Relaxed structures: Ca2NiAu3Ga4

Biaxial strain was applied to Ca2NiAu3Ga4 in the (100) plane. Positive strain is tensile. The atoms and the rest of the lattice relaxed, so that the only stress is the imposed one.

Ca2NiAu3Ga4 (P-4m2), relaxed in PBEsol:
{"group": "P-4m2", "cell": {"a": 4.179, "c": 10.835}, "sites": [["Au", "1b", 0.5, 0.5, 0], ["Au", "2g", 0, 0.5, 0.644], ["Ca", "2g", 0, 0.5, 0.2417], ["Ga", "1c", 0.5, 0.5, 0.5], ["Ga", "1d", 0, 0, 0.5], ["Ga", "2g", 0, 0.5, 0.8766], ["Ni", "1a", 0, 0, 0]]}

Ca2NiAu3Ga4 (P-4m2), relaxed in r2SCAN+rVV10:
{"group": "P-4m2", "cell": {"a": 4.188, "c": 10.821}, "sites": [["Au", "1b", 0.5, 0.5, 0], ["Au", "2g", 0, 0.5, 0.6436], ["Ca", "2g", 0, 0.5, 0.2431], ["Ga", "1c", 0.5, 0.5, 0.5], ["Ga", "1d", 0, 0, 0.5], ["Ga", "2g", 0, 0.5, 0.8768], ["Ni", "1a", 0, 0, 0]]}

Ca2NiAu3Ga4 (P-4m2), relaxed in HSE06:
{"group": "P-4m2", "cell": {"a": 4.251, "c": 10.832}, "sites": [["Au", "1b", 0.5, 0.5, 0], ["Au", "2g", 0, 0.5, 0.6442], ["Ca", "2g", 0, 0.5, 0.2429], ["Ga", "1c", 0.5, 0.5, 0.5], ["Ga", "1d", 0, 0, 0.5], ["Ga", "2g", 0, 0.5, 0.8798], ["Ni", "1a", 0, 0, 0]]}

Ca2NiAu3Ga4 (P-4m2), relaxed in HISS:
{"group": "P-4m2", "cell": {"a": 4.262, "c": 10.712}, "sites": [["Au", "1b", 0.5, 0.5, 0], ["Au", "2g", 0, 0.5, 0.6443], ["Ca", "2g", 0, 0.5, 0.2433], ["Ga", "1c", 0.5, 0.5, 0.5], ["Ga", "1d", 0, 0, 0.5], ["Ga", "2g", 0, 0.5, 0.8819], ["Ni", "1a", 0, 0, 0]]}

Ca2NiAu3Ga4 (P-4m2), +1.2% biaxial strain in the (100) plane, relaxed in r2SCAN:
{"group": "Pmm2", "cell": {"a": 4.158, "b": 4.265, "c": 10.968}, "sites": [["Au", "1b", 0, 0.5, 0.6437], ["Au", "1c", 0.5, 0, 0.3558], ["Au", "1d", 0.5, 0.5, 0.0026], ["Ca", "1b", 0, 0.5, 0.2432], ["Ca", "1c", 0.5, 0, 0.7578], ["Ga", "1a", 0, 0, 0.5016], ["Ga", "1b", 0, 0.5, 0.8768], ["Ga", "1c", 0.5, 0, 0.1222], ["Ga", "1d", 0.5, 0.5, 0.4982], ["Ni", "1a", 0, 0, 0.9981]]}

Ca2NiAu3Ga4 (P-4m2), +1.2% biaxial strain in the (100) plane, relaxed in PBEsol:
{"group": "Pmm2", "cell": {"a": 4.119, "b": 4.229, "c": 10.966}, "sites": [["Au", "1b", 0, 0.5, 0.6445], ["Au", "1c", 0.5, 0, 0.3551], ["Au", "1d", 0.5, 0.5, 0.0027], ["Ca", "1b", 0, 0.5, 0.2424], ["Ca", "1c", 0.5, 0, 0.7588], ["Ga", "1a", 0, 0, 0.5019], ["Ga", "1b", 0, 0.5, 0.8757], ["Ga", "1c", 0.5, 0, 0.1233], ["Ga", "1d", 0.5, 0.5, 0.4979], ["Ni", "1a", 0, 0, 0.9978]]}

Ca2NiAu3Ga4 (P-4m2), +1.2% biaxial strain in the (100) plane, relaxed in r2SCAN+rVV10:
{"group": "Pmm2", "cell": {"a": 4.131, "b": 4.238, "c": 10.952}, "sites": [["Au", "1b", 0, 0.5, 0.644], ["Au", "1c", 0.5, 0, 0.3556], ["Au", "1d", 0.5, 0.5, 0.0026], ["Ca", "1b", 0, 0.5, 0.2434], ["Ca", "1c", 0.5, 0, 0.7576], ["Ga", "1a", 0, 0, 0.5017], ["Ga", "1b", 0, 0.5, 0.8761], ["Ga", "1c", 0.5, 0, 0.123], ["Ga", "1d", 0.5, 0.5, 0.498], ["Ni", "1a", 0, 0, 0.998]]}

Ca2NiAu3Ga4 (P-4m2), +1.2% biaxial strain in the (100) plane, relaxed in HSE06:
{"group": "Pmm2", "cell": {"a": 4.187, "b": 4.303, "c": 10.958}, "sites": [["Au", "1b", 0, 0.5, 0.6446], ["Au", "1c", 0.5, 0, 0.355], ["Au", "1d", 0.5, 0.5, 0.0032], ["Ca", "1b", 0, 0.5, 0.2433], ["Ca", "1c", 0.5, 0, 0.758], ["Ga", "1a", 0, 0, 0.5018], ["Ga", "1b", 0, 0.5, 0.8789], ["Ga", "1c", 0.5, 0, 0.1201], ["Ga", "1d", 0.5, 0.5, 0.4979], ["Ni", "1a", 0, 0, 0.9974]]}

Ca2NiAu3Ga4 (P-4m2), +1.2% biaxial strain in the (100) plane, relaxed in HISS:
{"group": "Pmm2", "cell": {"a": 4.191, "b": 4.313, "c": 10.841}, "sites": [["Au", "1b", 0, 0.5, 0.6445], ["Au", "1c", 0.5, 0, 0.3549], ["Au", "1d", 0.5, 0.5, 0.0038], ["Ca", "1b", 0, 0.5, 0.2435], ["Ca", "1c", 0.5, 0, 0.758], ["Ga", "1a", 0, 0, 0.5019], ["Ga", "1b", 0, 0.5, 0.8807], ["Ga", "1c", 0.5, 0, 0.1182], ["Ga", "1d", 0.5, 0.5, 0.4978], ["Ni", "1a", 0, 0, 0.9967]]}

Ca2NiAu3Ga4 (P-4m2), +2.4% biaxial strain in the (100) plane, relaxed in r2SCAN:
{"group": "Pmm2", "cell": {"a": 4.102, "b": 4.316, "c": 11.099}, "sites": [["Au", "1b", 0, 0.5, 0.6443], ["Au", "1c", 0.5, 0, 0.3549], ["Au", "1d", 0.5, 0.5, 0.005], ["Ca", "1b", 0, 0.5, 0.243], ["Ca", "1c", 0.5, 0, 0.7588], ["Ga", "1a", 0, 0, 0.5032], ["Ga", "1b", 0, 0.5, 0.8765], ["Ga", "1c", 0.5, 0, 0.1217], ["Ga", "1d", 0.5, 0.5, 0.4963], ["Ni", "1a", 0, 0, 0.9963]]}

Ca2NiAu3Ga4 (P-4m2), +2.4% biaxial strain in the (100) plane, relaxed in PBEsol:
{"group": "Pmm2", "cell": {"a": 4.041, "b": 4.279, "c": 11.096}, "sites": [["Au", "1b", 0, 0.5, 0.6451], ["Au", "1c", 0.5, 0, 0.3539], ["Au", "1d", 0.5, 0.5, 0.0058], ["Ca", "1b", 0, 0.5, 0.2422], ["Ca", "1c", 0.5, 0, 0.7601], ["Ga", "1a", 0, 0, 0.5047], ["Ga", "1b", 0, 0.5, 0.8748], ["Ga", "1c", 0.5, 0, 0.1233], ["Ga", "1d", 0.5, 0.5, 0.4948], ["Ni", "1a", 0, 0, 0.9953]]}

Ca2NiAu3Ga4 (P-4m2), +2.4% biaxial strain in the (100) plane, relaxed in r2SCAN+rVV10:
{"group": "Pmm2", "cell": {"a": 4.067, "b": 4.289, "c": 11.082}, "sites": [["Au", "1b", 0, 0.5, 0.6445], ["Au", "1c", 0.5, 0, 0.3546], ["Au", "1d", 0.5, 0.5, 0.0053], ["Ca", "1b", 0, 0.5, 0.2432], ["Ca", "1c", 0.5, 0, 0.7587], ["Ga", "1a", 0, 0, 0.5038], ["Ga", "1b", 0, 0.5, 0.8755], ["Ga", "1c", 0.5, 0, 0.1227], ["Ga", "1d", 0.5, 0.5, 0.4957], ["Ni", "1a", 0, 0, 0.996]]}

Ca2NiAu3Ga4 (P-4m2), +2.4% biaxial strain in the (100) plane, relaxed in HSE06:
{"group": "Pmm2", "cell": {"a": 4.131, "b": 4.354, "c": 11.088}, "sites": [["Au", "1b", 0, 0.5, 0.6453], ["Au", "1c", 0.5, 0, 0.3538], ["Au", "1d", 0.5, 0.5, 0.006], ["Ca", "1b", 0, 0.5, 0.2431], ["Ca", "1c", 0.5, 0, 0.7592], ["Ga", "1a", 0, 0, 0.5033], ["Ga", "1b", 0, 0.5, 0.8787], ["Ga", "1c", 0.5, 0, 0.1194], ["Ga", "1d", 0.5, 0.5, 0.4961], ["Ni", "1a", 0, 0, 0.9951]]}

Ca2NiAu3Ga4 (P-4m2), +2.4% biaxial strain in the (100) plane, relaxed in HISS:
{"group": "Pmm2", "cell": {"a": 4.141, "b": 4.365, "c": 10.969}, "sites": [["Au", "1b", 0, 0.5, 0.645], ["Au", "1c", 0.5, 0, 0.354], ["Au", "1d", 0.5, 0.5, 0.0066], ["Ca", "1b", 0, 0.5, 0.2441], ["Ca", "1c", 0.5, 0, 0.7586], ["Ga", "1a", 0, 0, 0.5032], ["Ga", "1b", 0, 0.5, 0.8802], ["Ga", "1c", 0.5, 0, 0.1177], ["Ga", "1d", 0.5, 0.5, 0.4962], ["Ni", "1a", 0, 0, 0.9943]]}

Ca2NiAu3Ga4 (P-4m2), +3.6% biaxial strain in the (100) plane, relaxed in r2SCAN:
{"group": "Pmm2", "cell": {"a": 4.006, "b": 4.366, "c": 11.229}, "sites": [["Au", "1b", 0, 0.5, 0.6448], ["Au", "1c", 0.5, 0, 0.3539], ["Au", "1d", 0.5, 0.5, 0.0088], ["Ca", "1b", 0, 0.5, 0.2433], ["Ca", "1c", 0.5, 0, 0.7593], ["Ga", "1a", 0, 0, 0.5071], ["Ga", "1b", 0, 0.5, 0.8749], ["Ga", "1c", 0.5, 0, 0.1225], ["Ga", "1d", 0.5, 0.5, 0.4922], ["Ni", "1a", 0, 0, 0.9932]]}

Ca2NiAu3Ga4 (P-4m2), +3.6% biaxial strain in the (100) plane, relaxed in PBEsol:
{"group": "Pmm2", "cell": {"a": 3.944, "b": 4.329, "c": 11.226}, "sites": [["Au", "1b", 0, 0.5, 0.6457], ["Au", "1c", 0.5, 0, 0.3529], ["Au", "1d", 0.5, 0.5, 0.0099], ["Ca", "1b", 0, 0.5, 0.2433], ["Ca", "1c", 0.5, 0, 0.7599], ["Ga", "1a", 0, 0, 0.5085], ["Ga", "1b", 0, 0.5, 0.8731], ["Ga", "1c", 0.5, 0, 0.1243], ["Ga", "1d", 0.5, 0.5, 0.4909], ["Ni", "1a", 0, 0, 0.9916]]}

Ca2NiAu3Ga4 (P-4m2), +3.6% biaxial strain in the (100) plane, relaxed in r2SCAN+rVV10:
{"group": "Pmm2", "cell": {"a": 3.969, "b": 4.339, "c": 11.212}, "sites": [["Au", "1b", 0, 0.5, 0.645], ["Au", "1c", 0.5, 0, 0.3537], ["Au", "1d", 0.5, 0.5, 0.0092], ["Ca", "1b", 0, 0.5, 0.2437], ["Ca", "1c", 0.5, 0, 0.759], ["Ga", "1a", 0, 0, 0.5078], ["Ga", "1b", 0, 0.5, 0.8738], ["Ga", "1c", 0.5, 0, 0.1236], ["Ga", "1d", 0.5, 0.5, 0.4916], ["Ni", "1a", 0, 0, 0.9927]]}

Ca2NiAu3Ga4 (P-4m2), +3.6% biaxial strain in the (100) plane, relaxed in HSE06:
{"group": "Pmm2", "cell": {"a": 4.026, "b": 4.405, "c": 11.218}, "sites": [["Au", "1b", 0, 0.5, 0.6459], ["Au", "1c", 0.5, 0, 0.3525], ["Au", "1d", 0.5, 0.5, 0.0105], ["Ca", "1b", 0, 0.5, 0.2442], ["Ca", "1c", 0.5, 0, 0.7592], ["Ga", "1a", 0, 0, 0.5077], ["Ga", "1b", 0, 0.5, 0.8767], ["Ga", "1c", 0.5, 0, 0.1204], ["Ga", "1d", 0.5, 0.5, 0.4918], ["Ni", "1a", 0, 0, 0.9911]]}

Ca2NiAu3Ga4 (P-4m2), +3.6% biaxial strain in the (100) plane, relaxed in HISS:
{"group": "Pmm2", "cell": {"a": 4.046, "b": 4.416, "c": 11.098}, "sites": [["Au", "1b", 0, 0.5, 0.6456], ["Au", "1c", 0.5, 0, 0.3527], ["Au", "1d", 0.5, 0.5, 0.0102], ["Ca", "1b", 0, 0.5, 0.2444], ["Ca", "1c", 0.5, 0, 0.7593], ["Ga", "1a", 0, 0, 0.5074], ["Ga", "1b", 0, 0.5, 0.8786], ["Ga", "1c", 0.5, 0, 0.1181], ["Ga", "1d", 0.5, 0.5, 0.4921], ["Ni", "1a", 0, 0, 0.9915]]}

Ca2NiAu3Ga4 (P-4m2), +3.6% biaxial strain in the (100) plane, other dimensions held, relaxed in r2SCAN:
{"group": "Pmm2", "cell": {"a": 4.215, "b": 4.366, "c": 11.229}, "sites": [["Au", "1b", 0, 0.5, 0.6441], ["Au", "1c", 0.5, 0, 0.3554], ["Au", "1d", 0.5, 0.5, 0.0034], ["Ca", "1b", 0, 0.5, 0.2424], ["Ca", "1c", 0.5, 0, 0.7588], ["Ga", "1a", 0, 0, 0.5015], ["Ga", "1b", 0, 0.5, 0.8789], ["Ga", "1c", 0.5, 0, 0.1197], ["Ga", "1d", 0.5, 0.5, 0.4982], ["Ni", "1a", 0, 0, 0.9977]]}

Ca2NiAu3Ga4 (P-4m2), +3.6% biaxial strain in the (100) plane, other dimensions held, relaxed in PBEsol:
{"group": "Pmm2", "cell": {"a": 4.179, "b": 4.329, "c": 11.226}, "sites": [["Au", "1b", 0, 0.5, 0.6451], ["Au", "1c", 0.5, 0, 0.3543], ["Au", "1d", 0.5, 0.5, 0.0035], ["Ca", "1b", 0, 0.5, 0.2409], ["Ca", "1c", 0.5, 0, 0.7605], ["Ga", "1a", 0, 0, 0.5018], ["Ga", "1b", 0, 0.5, 0.8779], ["Ga", "1c", 0.5, 0, 0.1208], ["Ga", "1d", 0.5, 0.5, 0.4978], ["Ni", "1a", 0, 0, 0.9974]]}

Ca2NiAu3Ga4 (P-4m2), +3.6% biaxial strain in the (100) plane, other dimensions held, relaxed in r2SCAN+rVV10:
{"group": "Pmm2", "cell": {"a": 4.188, "b": 4.339, "c": 11.212}, "sites": [["Au", "1b", 0, 0.5, 0.644], ["Au", "1c", 0.5, 0, 0.3554], ["Au", "1d", 0.5, 0.5, 0.0035], ["Ca", "1b", 0, 0.5, 0.2426], ["Ca", "1c", 0.5, 0, 0.7585], ["Ga", "1a", 0, 0, 0.5018], ["Ga", "1b", 0, 0.5, 0.878], ["Ga", "1c", 0.5, 0, 0.1207], ["Ga", "1d", 0.5, 0.5, 0.4979], ["Ni", "1a", 0, 0, 0.9976]]}

Ca2NiAu3Ga4 (P-4m2), +3.6% biaxial strain in the (100) plane, other dimensions held, relaxed in HSE06:
{"group": "Pmm2", "cell": {"a": 4.252, "b": 4.405, "c": 11.218}, "sites": [["Au", "1b", 0, 0.5, 0.6456], ["Au", "1c", 0.5, 0, 0.3539], ["Au", "1d", 0.5, 0.5, 0.0043], ["Ca", "1b", 0, 0.5, 0.242], ["Ca", "1c", 0.5, 0, 0.7594], ["Ga", "1a", 0, 0, 0.5015], ["Ga", "1b", 0, 0.5, 0.8815], ["Ga", "1c", 0.5, 0, 0.117], ["Ga", "1d", 0.5, 0.5, 0.4982], ["Ni", "1a", 0, 0, 0.9965]]}

Ca2NiAu3Ga4 (P-4m2), +3.6% biaxial strain in the (100) plane, other dimensions held, relaxed in HISS:
{"group": "Pmm2", "cell": {"a": 4.262, "b": 4.416, "c": 11.098}, "sites": [["Au", "1b", 0, 0.5, 0.6455], ["Au", "1c", 0.5, 0, 0.354], ["Au", "1d", 0.5, 0.5, 0.0048], ["Ca", "1b", 0, 0.5, 0.2426], ["Ca", "1c", 0.5, 0, 0.7592], ["Ga", "1a", 0, 0, 0.5013], ["Ga", "1b", 0, 0.5, 0.8836], ["Ga", "1c", 0.5, 0, 0.1148], ["Ga", "1d", 0.5, 0.5, 0.4983], ["Ni", "1a", 0, 0, 0.9959]]}
